PdNi5Te4Se4 (Imm2)

This crystal was modelled from PdNi5Se8 (F-43m) by replacing 50% of the Se by Te in an ordered pattern.

r2SCAN: meta-GGA DFT (VASP), gave the structure
HSE06: hybrid DFT (VASP), at the r2SCAN geometry
PBEsol: plane-wave DFT (VASP), relaxed for itself
MACE-MPA-0: machine-learned potential, relaxed for itself

Computing times, on virtual CPUs of a shared Intel Xeon server
Method | k-points | One run
r2SCAN (VASP) | 6×6×6 | not given
r2SCAN (GPAW) | 6×6×6 | 17 min on 8 CPUs
PBEsol (VASP) | 6×6×6 | not given
mBEEF (VASP) | 6×6×6 | not given
HSE06 (VASP) | 6×6×6 | not given
MACE-MPA-0 | n/a | under 1 s on 1 CPU
One run is the wall time to compute the 14-atom cell from scratch, at fixed geometry with those k-points, plus any analysis of its bands, orbitals and charges, which differs between methods. HSE06 (VASP) takes its exact exchange from every second k-point along each axis.

The properties listed below are for a state with no moment on Ni. HSE06 tends to make a metal's bands too wide and its moments too large, so a GGA is often nearer to measurement. The density of states is a broadened average over interpolated bands, and can be 20% or more from the value at the Fermi level itself.

The crystal is orthorhombic (Imm2). Its primitive cell in extended XYZ format, in Å:
14
Lattice="0.0875 5.1997 5.2019 5.1997 0.0875 5.2019 5.2872 5.2872 0" pbc="T T T"
Ni 5.287 5.287 10.066
Ni 6.606 6.606 6.506
Ni 6.576 3.999 3.894
Ni 3.969 3.969 6.506
Ni 3.999 6.576 3.894
Se 4.176 4.176 4.113
Se 6.399 6.399 4.113
Se 9.117 9.117 8.936
Se 6.745 6.745 8.936
Te 4.081 6.494 6.45
Te 6.494 4.081 6.45
Te 9.165 6.697 6.498
Te 6.697 9.165 6.498
Pd 2.644 2.644 2.973

At 0 K, MACE-MPA-0 finds no imaginary vibration at the zone centre. Its r2SCAN energy of mixing from PdNi5Se8 and PdNi5Te8 in the F-43m structure is +19 meV/atom.

Property | r2SCAN | HSE06 | PBEsol | MACE-MPA-0
Formation energy (eV/atom) | −0.286 | n/a | −0.279 | −0.280
Volume per atom (Å³) | 20.09 | n/a | 19.49 | 20.42
Bulk modulus (GPa) | n/a | n/a | n/a | 82
Density of states within 0.4 eV of E_F (states/eV per atom) | 0.59 | 0.43 | 0.60 | n/a

It has no band gap in r2SCAN. It has none in HSE06 either.